Relaxed structures: PbVO3

Biaxial strain was applied to PbVO3 in the (001) plane. Positive strain is tensile. Indices refer to the conventional cell of the ordered crystal (P4mm). The atoms and the rest of the lattice relaxed, so that the only stress is the imposed one.

PbVO3 (P4mm), spin-polarized, relaxed in r2SCAN (VASP):
{"group": "P4mm", "cell": {"a": 3.791, "c": 4.732}, "sites": [["O", "1b", 0.5, 0.5, 0.2177], ["O", "2c", 0, 0.5, 0.6909], ["Pb", "1a", 0, 0, 0.0038], ["V", "1b", 0.5, 0.5, 0.5682]]}

PbVO3 (P4mm), +0.75% biaxial strain in the (001) plane, spin-polarized, relaxed in r2SCAN (VASP):
{"group": "P4mm", "cell": {"a": 3.819, "c": 4.662}, "sites": [["O", "1b", 0.5, 0.5, 0.2148], ["O", "2c", 0, 0.5, 0.6905], ["Pb", "1a", 0, 0, 0.0055], ["V", "1b", 0.5, 0.5, 0.5703]]}

PbVO3 (P4mm), +0.75% biaxial strain in the (001) plane, spin-polarized, relaxed in PBEsol (VASP):
{"group": "P4mm", "cell": {"a": 3.801, "c": 4.581}, "sites": [["O", "1a", 0, 0, 0.7903], ["O", "2c", 0, 0.5, 0.3104], ["Pb", "1b", 0.5, 0.5, 0.9888], ["V", "1a", 0, 0, 0.4284]]}

PbVO3 (P4mm), +1.5% biaxial strain in the (001) plane, spin-polarized, relaxed in r2SCAN (VASP):
{"group": "P4mm", "cell": {"a": 3.848, "c": 4.583}, "sites": [["O", "1a", 0, 0, 0.2112], ["O", "2c", 0, 0.5, 0.69], ["Pb", "1b", 0.5, 0.5, 0.0079], ["V", "1a", 0, 0, 0.5726]]}

PbVO3 (P4mm), +1.5% biaxial strain in the (001) plane, spin-polarized, relaxed in PBEsol (VASP):
{"group": "P4mm", "cell": {"a": 3.829, "c": 4.491}, "sites": [["O", "1b", 0.5, 0.5, 0.2051], ["O", "2c", 0, 0.5, 0.6888], ["Pb", "1a", 0, 0, 0.0145], ["V", "1b", 0.5, 0.5, 0.5743]]}

PbVO3 (P4mm), +2.25% biaxial strain in the (001) plane, spin-polarized, relaxed in r2SCAN (VASP):
{"group": "P4mm", "cell": {"a": 3.876, "c": 4.498}, "sites": [["O", "1b", 0.5, 0.5, 0.2069], ["O", "2c", 0, 0.5, 0.6893], ["Pb", "1a", 0, 0, 0.0109], ["V", "1b", 0.5, 0.5, 0.5751]]}

PbVO3 (P4mm), +2.25% biaxial strain in the (001) plane, spin-polarized, relaxed in PBEsol (VASP):
{"group": "P4mm", "cell": {"a": 3.857, "c": 4.386}, "sites": [["O", "1b", 0.5, 0.5, 0.1993], ["O", "2c", 0, 0.5, 0.6878], ["Pb", "1a", 0, 0, 0.0193], ["V", "1b", 0.5, 0.5, 0.5775]]}

PbVO3 (P4mm), +2.25% biaxial strain in the (001) plane, other dimensions held, spin-polarized, relaxed in r2SCAN (VASP):
{"group": "P4mm", "cell": {"a": 3.876, "c": 4.733}, "sites": [["O", "1a", 0, 0, 0.2237], ["O", "2c", 0, 0.5, 0.6908], ["Pb", "1b", 0.5, 0.5, 0.994], ["V", "1a", 0, 0, 0.5722]]}

PbVO3 (P4mm), +2.25% biaxial strain in the (001) plane, other dimensions held, spin-polarized, relaxed in PBEsol (VASP):
{"group": "P4mm", "cell": {"a": 3.857, "c": 4.662}, "sites": [["O", "1a", 0, 0, 0.2197], ["O", "2c", 0, 0.5, 0.69], ["Pb", "1b", 0.5, 0.5, 0.9985], ["V", "1a", 0, 0, 0.5734]]}
